Relaxed structures: GeSi5N8

Biaxial strain was applied to GeSi5N8 in the (0001) plane. Positive strain is tensile. Indices refer to the conventional cell of the ordered crystal (R-3m). On the cubic axes of the simpler crystal in which Si and Ge aren't told apart, (0001) is of the type {111}. The atoms and the rest of the lattice relaxed, so that the only stress is the imposed one.

GeSi5N8 (R-3m), +0.8% biaxial strain in the (0001) plane, relaxed in PBE (VASP):
{"group": "R-3m", "cell": {"a": 5.606, "c": 13.663}, "sites": [["Ge", "3a", 0, 0, 0], ["N", "6c", 0, 0, 0.2437], ["N", "18h", 0.0141, 0.5071, 0.756], ["Si", "6c", 0, 0, 0.3768], ["Si", "9d", 0, 0.5, 0.5]]}

GeSi5N8 (R-3m), +1.6% biaxial strain in the (0001) plane, relaxed in PBE (VASP):
{"group": "R-3m", "cell": {"a": 5.65, "c": 13.639}, "sites": [["Ge", "3a", 0, 0, 0], ["N", "6c", 0, 0, 0.2437], ["N", "18h", 0.0144, 0.5072, 0.7561], ["Si", "6c", 0, 0, 0.377], ["Si", "9d", 0, 0.5, 0.5]]}

GeSi5N8 (R-3m), +2.4% biaxial strain in the (0001) plane, relaxed in PBE (VASP):
{"group": "R-3m", "cell": {"a": 5.695, "c": 13.615}, "sites": [["Ge", "3a", 0, 0, 0], ["N", "6c", 0, 0, 0.2437], ["N", "18h", 0.0147, 0.5073, 0.7561], ["Si", "6c", 0, 0, 0.3772], ["Si", "9d", 0, 0.5, 0.5]]}

GeSi5N8 (R-3m), +2.4% biaxial strain in the (0001) plane, other dimensions held, relaxed in PBE (VASP):
{"group": "R-3m", "cell": {"a": 5.695, "c": 13.688}, "sites": [["Ge", "3a", 0, 0, 0], ["N", "6c", 0, 0, 0.2437], ["N", "18h", 0.0148, 0.5074, 0.7561], ["Si", "6c", 0, 0, 0.3771], ["Si", "9d", 0, 0.5, 0.5]]}
